Relaxed structures: BaTa4O6

In BaTa4O6, one Ba atom in 4 was replaced by K, Sr or Zr. All runs used one cell of 44 atoms, in which the atoms and the lattice relaxed.

BaTa4O6 (P4/mmm), relaxed in r2SCAN+rVV10+SOC:
{"group": "P4/mmm", "cell": {"a": 4.172, "c": 8.147}, "sites": [["Ba", "1a", 0, 0, 0], ["O", "1b", 0, 0, 0.5], ["O", "1c", 0.5, 0.5, 0], ["O", "4i", 0, 0.5, 0.2401], ["Ta", "2e", 0, 0.5, 0.5], ["Ta", "2h", 0.5, 0.5, 0.2552]]}

K substituting for Ba in BaTa4O6 (P4/mmm), 1 in 4, relaxed in r2SCAN:
{"group": "I4/mmm", "cell": {"a": 8.348, "c": 16.354}, "sites": [["Ba", "2b", 0, 0, 0.5], ["Ba", "4c", 0, 0.5, 0], ["K", "2a", 0, 0, 0], ["O", "4d", 0, 0.5, 0.25], ["O", "4e", 0, 0, 0.2507], ["O", "8h", 0.2455, 0.2455, 0.5], ["O", "16n", 0, 0.2502, 0.3793], ["O", "16n", 0, 0.2523, 0.1206], ["Ta", "16m", 0.2486, 0.2486, 0.1264], ["Ta", "16n", 0, 0.2499, 0.2502]]}

K substituting for Ba in BaTa4O6 (P4/mmm), 1 in 4, relaxed in PBEsol:
{"group": "I4/mmm", "cell": {"a": 8.316, "c": 16.269}, "sites": [["Ba", "2b", 0, 0, 0.5], ["Ba", "4c", 0, 0.5, 0], ["K", "2a", 0, 0, 0], ["O", "4d", 0, 0.5, 0.25], ["O", "4e", 0, 0, 0.2505], ["O", "8h", 0.2451, 0.2451, 0.5], ["O", "16n", 0, 0.2502, 0.3795], ["O", "16n", 0, 0.2524, 0.1204], ["Ta", "16m", 0.2489, 0.2489, 0.126], ["Ta", "16n", 0, 0.2499, 0.2501]]}

K substituting for Ba in BaTa4O6 (P4/mmm), 1 in 4, relaxed in r2SCAN+rVV10+SOC:
{"group": "I4/mmm", "cell": {"a": 8.326, "c": 16.289}, "sites": [["Ba", "2b", 0, 0, 0.5], ["Ba", "4c", 0, 0.5, 0], ["K", "2a", 0, 0, 0], ["O", "4d", 0, 0.5, 0.25], ["O", "4e", 0, 0, 0.2508], ["O", "8h", 0.2456, 0.2456, 0.5], ["O", "16n", 0, 0.2502, 0.3797], ["O", "16n", 0, 0.2522, 0.1202], ["Ta", "16m", 0.2486, 0.2486, 0.1263], ["Ta", "16n", 0, 0.2499, 0.2502]]}

Sr substituting for Ba in BaTa4O6 (P4/mmm), 1 in 4, relaxed in r2SCAN:
{"group": "I4/mmm", "cell": {"a": 8.358, "c": 16.296}, "sites": [["Ba", "2b", 0, 0, 0.5], ["Ba", "4c", 0, 0.5, 0], ["O", "4d", 0, 0.5, 0.25], ["O", "4e", 0, 0, 0.2507], ["O", "8h", 0.2471, 0.2471, 0], ["O", "16n", 0, 0.2471, 0.1195], ["O", "16n", 0, 0.2505, 0.3801], ["Sr", "2a", 0, 0, 0], ["Ta", "16m", 0.2491, 0.2491, 0.1274], ["Ta", "16n", 0, 0.2499, 0.2501]]}

Sr substituting for Ba in BaTa4O6 (P4/mmm), 1 in 4, relaxed in PBEsol:
{"group": "I4/mmm", "cell": {"a": 8.326, "c": 16.205}, "sites": [["Ba", "2b", 0, 0, 0.5], ["Ba", "4c", 0, 0.5, 0], ["O", "4d", 0, 0.5, 0.25], ["O", "4e", 0, 0, 0.2506], ["O", "8h", 0.2474, 0.2474, 0], ["O", "16n", 0, 0.2473, 0.1193], ["O", "16n", 0, 0.2504, 0.3804], ["Sr", "2a", 0, 0, 0], ["Ta", "16m", 0.2493, 0.2493, 0.1269], ["Ta", "16n", 0, 0.2499, 0.2501]]}

Sr substituting for Ba in BaTa4O6 (P4/mmm), 1 in 4, relaxed in r2SCAN+rVV10+SOC:
{"group": "I4/mmm", "cell": {"a": 8.337, "c": 16.232}, "sites": [["Ba", "2b", 0, 0, 0.5], ["Ba", "4c", 0, 0.5, 0], ["O", "4d", 0, 0.5, 0.25], ["O", "4e", 0, 0, 0.2507], ["O", "8h", 0.2473, 0.2473, 0], ["O", "16n", 0, 0.247, 0.1191], ["O", "16n", 0, 0.2505, 0.3805], ["Sr", "2a", 0, 0, 0], ["Ta", "16m", 0.2492, 0.2492, 0.1273], ["Ta", "16n", 0, 0.2499, 0.2501]]}

Zr substituting for Ba in BaTa4O6 (P4/mmm), 1 in 4, relaxed in r2SCAN:
{"group": "Imm2", "cell": {"a": 8.372, "b": 16.311, "c": 8.378}, "sites": [["Ba", "2a", 0, 0, 0.0071], ["Ba", "2a", 0, 0, 0.4902], ["Ba", "2b", 0, 0.5, 0.5239], ["O", "4c", 0.2176, 0.5, 0.2357], ["O", "4c", 0.2413, 0, 0.2411], ["O", "4d", 0, 0.1176, 0.7481], ["O", "4d", 0, 0.1216, 0.2505], ["O", "4d", 0, 0.2492, 0.9986], ["O", "4d", 0, 0.2503, 0.4981], ["O", "4d", 0, 0.3785, 0.7465], ["O", "4d", 0, 0.3838, 0.2417], ["O", "8e", 0.2459, 0.3809, 0.9983], ["O", "8e", 0.2499, 0.3797, 0.4978], ["Ta", "4d", 0, 0.2494, 0.7488], ["Ta", "4d", 0, 0.2502, 0.2488], ["Ta", "8e", 0.2482, 0.3727, 0.75], ["Ta", "8e", 0.2482, 0.1305, 0.7469], ["Ta", "8e", 0.2497, 0.25, 0.9989], ["Zr", "2b", 0, 0.5, 0.1127]]}

Zr substituting for Ba in BaTa4O6 (P4/mmm), 1 in 4, relaxed in PBEsol:
{"group": "Imm2", "cell": {"a": 8.337, "b": 16.215, "c": 8.346}, "sites": [["Ba", "2a", 0, 0, 0.4759], ["Ba", "2b", 0, 0.5, 0.5107], ["Ba", "2b", 0, 0.5, 0.9931], ["O", "4c", 0.2187, 0, 0.7609], ["O", "4c", 0.2409, 0.5, 0.7596], ["O", "4d", 0, 0.1161, 0.7557], ["O", "4d", 0, 0.1214, 0.2541], ["O", "4d", 0, 0.2498, 0.5022], ["O", "4d", 0, 0.2507, 0.0018], ["O", "4d", 0, 0.3786, 0.7498], ["O", "4d", 0, 0.3827, 0.2519], ["O", "8e", 0.2467, 0.1188, 0.0021], ["O", "8e", 0.2497, 0.3798, 0.0023], ["Ta", "4d", 0, 0.2496, 0.7515], ["Ta", "4d", 0, 0.2507, 0.2515], ["Ta", "8e", 0.2484, 0.1267, 0.2506], ["Ta", "8e", 0.2484, 0.3705, 0.2533], ["Ta", "8e", 0.2497, 0.2499, 0.0012], ["Zr", "2a", 0, 0, 0.885]]}

Zr substituting for Ba in BaTa4O6 (P4/mmm), 1 in 4, relaxed in r2SCAN+rVV10+SOC:
{"group": "Imm2", "cell": {"a": 8.348, "b": 16.233, "c": 8.357}, "sites": [["Ba", "2a", 0, 0, 0.0065], ["Ba", "2a", 0, 0, 0.4911], ["Ba", "2b", 0, 0.5, 0.522], ["O", "4c", 0.2181, 0.5, 0.2355], ["O", "4c", 0.2416, 0, 0.2414], ["O", "4d", 0, 0.1169, 0.748], ["O", "4d", 0, 0.121, 0.2508], ["O", "4d", 0, 0.2491, 0.9988], ["O", "4d", 0, 0.2501, 0.4983], ["O", "4d", 0, 0.3789, 0.7466], ["O", "4d", 0, 0.3841, 0.2418], ["O", "8e", 0.2446, 0.3816, 0.9986], ["O", "8e", 0.2499, 0.3801, 0.4978], ["Ta", "4d", 0, 0.2493, 0.7489], ["Ta", "4d", 0, 0.2501, 0.249], ["Ta", "8e", 0.2481, 0.3729, 0.7501], ["Ta", "8e", 0.2484, 0.1303, 0.7471], ["Ta", "8e", 0.2497, 0.25, 0.999], ["Zr", "2b", 0, 0.5, 0.1095]]}
